Relaxed structures: Ge5SSe4

In Ge5SSe4, every Ge atom was replaced by Cd, Sn or Pb. Each began in the structure of Ge5SSe4, and the atoms and the lattice relaxed within its symmetry.

Ge5SSe4 (Immm), unstable to distortion according to a learned potential, relaxed in PBEsol (VASP):
{"group": "Immm", "cell": {"a": 3.902, "b": 5.524, "c": 19.51}, "sites": [["Ge", "2c", 0, 0, 0.5], ["Ge", "4i", 0, 0, 0.0952], ["Ge", "4i", 0, 0, 0.2988], ["S", "2b", 0, 0.5, 0.5], ["Se", "4j", 0, 0.5, 0.0998], ["Se", "4j", 0, 0.5, 0.3021]]}

Cd5SSe4 (Immm), relaxed in PBEsol (VASP):
{"group": "Immm", "cell": {"a": 3.947, "b": 5.602, "c": 19.808}, "sites": [["Cd", "2c", 0, 0, 0.5], ["Cd", "4i", 0, 0, 0.0943], ["Cd", "4i", 0, 0, 0.2979], ["S", "2b", 0, 0.5, 0.5], ["Se", "4j", 0, 0.5, 0.0994], ["Se", "4j", 0, 0.5, 0.3026]]}

Sn5SSe4 (Immm), relaxed in PBEsol (VASP):
{"group": "Immm", "cell": {"a": 4.178, "b": 5.915, "c": 20.889}, "sites": [["S", "2b", 0, 0.5, 0.5], ["Se", "4j", 0, 0.5, 0.1001], ["Se", "4j", 0, 0.5, 0.3023], ["Sn", "2c", 0, 0, 0.5], ["Sn", "4i", 0, 0, 0.0955], ["Sn", "4i", 0, 0, 0.2988]]}

Pb5SSe4 (Immm), relaxed in r2SCAN (VASP):
{"group": "Immm", "cell": {"a": 4.338, "b": 6.142, "c": 21.702}, "sites": [["Pb", "2c", 0, 0, 0.5], ["Pb", "4i", 0, 0, 0.0958], ["Pb", "4i", 0, 0, 0.2988], ["S", "2b", 0, 0.5, 0.5], ["Se", "4j", 0, 0.5, 0.0999], ["Se", "4j", 0, 0.5, 0.302]]}

Sn5SSe4 (Immm), held on the lattice of Ge5SSe4, relaxed in r2SCAN (VASP):
{"group": "Immm", "cell": {"a": 3.941, "b": 5.575, "c": 19.697}, "sites": [["S", "2b", 0, 0.5, 0.5], ["Se", "4j", 0, 0.5, 0.1008], ["Se", "4j", 0, 0.5, 0.3034], ["Sn", "2c", 0, 0, 0.5], ["Sn", "4i", 0, 0, 0.095], ["Sn", "4i", 0, 0, 0.2981]]}

Sn5SSe4 (Immm), held on the lattice of Ge5SSe4, relaxed in PBEsol (VASP):
{"group": "Immm", "cell": {"a": 3.903, "b": 5.521, "c": 19.509}, "sites": [["S", "2b", 0, 0.5, 0.5], ["Se", "4j", 0, 0.5, 0.1012], ["Se", "4j", 0, 0.5, 0.304], ["Sn", "2c", 0, 0, 0.5], ["Sn", "4i", 0, 0, 0.0944], ["Sn", "4i", 0, 0, 0.2977]]}
